Relaxed structures: Tl3AsSe3

In Tl3AsSe3, every As atom was replaced by Sb or Bi. Each began in the structure of Tl3AsSe3, and the atoms and the lattice relaxed within its symmetry.

Tl3AsSe3 (R3m), relaxed in PBEsol (our DFT code):
{"group": "R3m", "cell": {"a": 9.78, "c": 7.054}, "sites": [["As", "3a", 0, 0, 0.5951], ["Se", "9b", 0.0783, 0.5392, 0.11], ["Tl", "9b", 0.0766, 0.5383, 0.6676]]}

Tl3AsSe3 (R3m), relaxed in LDA (CP2K):
{"group": "R3m", "cell": {"a": 9.636, "c": 7.014}, "sites": [["As", "3a", 0, 0, 0.5965], ["Se", "9b", 0.0756, 0.5378, 0.108], ["Tl", "9b", 0.0805, 0.5403, 0.6691]]}

Tl3SbSe3 (R3m), relaxed in r2SCAN (our DFT code):
{"group": "R3m", "cell": {"a": 10.008, "c": 7.669}, "sites": [["Sb", "3a", 0, 0, 0.5875], ["Se", "9b", 0.0705, 0.5353, 0.0959], ["Tl", "9b", 0.0737, 0.5369, 0.6842]]}

Tl3SbSe3 (R3m), relaxed in LDA (CP2K):
{"group": "R3m", "cell": {"a": 9.531, "c": 7.521}, "sites": [["Sb", "3a", 0, 0, 0.5965], ["Se", "9b", 0.0598, 0.5299, 0.093], ["Tl", "9b", 0.084, 0.542, 0.6842]]}

Tl3BiSe3 (R3m), relaxed in PBEsol (our DFT code):
{"group": "R3m", "cell": {"a": 9.523, "c": 7.881}, "sites": [["Bi", "3a", 0, 0, 0.5964], ["Se", "9b", 0.0518, 0.5259, 0.0849], ["Tl", "9b", 0.0829, 0.5414, 0.6923]]}

Tl3BiSe3 (R3m), relaxed in LDA (CP2K):
{"group": "R3m", "cell": {"a": 9.444, "c": 7.78}, "sites": [["Bi", "3a", 0, 0, 0.5993], ["Se", "9b", 0.0515, 0.5257, 0.0848], ["Tl", "9b", 0.0848, 0.5424, 0.6914]]}

Tl3SbSe3 (R3m), held on the lattice of Tl3AsSe3, relaxed in PBEsol (our DFT code):
{"group": "R3m", "cell": {"a": 9.78, "c": 7.054}, "sites": [["Sb", "3a", 0, 0, 0.6101], ["Se", "9b", 0.065, 0.5325, 0.1023], ["Tl", "9b", 0.0748, 0.5374, 0.6703]]}

Tl3SbSe3 (R3m), held on the lattice of Tl3AsSe3, relaxed in r2SCAN (our DFT code):
{"group": "R3m", "cell": {"a": 10.075, "c": 7.2}, "sites": [["Sb", "3a", 0, 0, 0.6023], ["Se", "9b", 0.0722, 0.5361, 0.1037], ["Tl", "9b", 0.069, 0.5345, 0.6715]]}

Tl3SbSe3 (R3m), held on the lattice of Tl3AsSe3, relaxed in LDA (CP2K):
{"group": "R3m", "cell": {"a": 9.636, "c": 7.015}, "sites": [["Sb", "3a", 0, 0, 0.6108], ["Se", "9b", 0.0625, 0.5313, 0.0999], ["Tl", "9b", 0.0787, 0.5393, 0.6725]]}
